Monoclinic Mg3Cd2ZnSe6 from first principles

The starting structure is that of CdSe (P6_3mc), with 1/2 of the Cd replaced by Mg and 1/6 of the Cd replaced by Zn in one ordered arrangement.

The geometry is from PBEsol (Quantum ESPRESSO, 45 Ry cutoff) under symmetry constraints. Values from the machine-learned potential PET-OMat-S follow a separate relaxation.

Computing times, on virtual CPUs of a shared server
Method | k-points | One run
PBEsol (Quantum ESPRESSO) | 6×6×3 | 4.5 min on 8 CPUs
LAK (VASP) | 6×6×3 | not given
HSE03 (VASP) | 3×3×2 | not given
PET-OMat-S | n/a | under 1 s on 1 CPU
One run is the wall time to compute the 12-atom cell from scratch, at fixed geometry with those k-points, plus any analysis of its bands, orbitals and charges, which differs between methods.

Formation energy (eV/atom): PBEsol gives −0.893, PET-OMat-S gives −0.945
Bulk modulus (GPa): PET-OMat-S gives 46
Shear modulus (GPa): PET-OMat-S gives 17

At 0 K, local-orbital LDA in the program SIESTA finds no imaginary vibration at the zone centre.

The crystal is monoclinic (Cm). Its primitive cell in fractional coordinates:
a, b, c = 4.198, 8.04, 9.987 Å; α, β, γ = 104.73°, 90°, 105.13°
Mg 0.2248 0.4497 0.4403
Mg 0.5575 0.115 0.1127
Mg 0.9425 0.8849 0.3828
Zn 0.2774 0.5547 0.0605
Se 0.1558 0.3116 0.1772
Se 0.4258 0.8517 0.2281
Se 0.4868 0.9737 0.8522
Se 0.7632 0.5264 0.9227
Se 0.8194 0.6388 0.5115
Se 0.097 0.194 0.559
Cd 0.6131 0.2262 0.7222
Cd 0.885 0.7701 0.7826

Mg has 4 Se at 2.54 to 2.60 Å; Zn has 4 Se at 2.47 to 2.49 Å; Cd has 4 Se at 2.61 to 2.64 Å.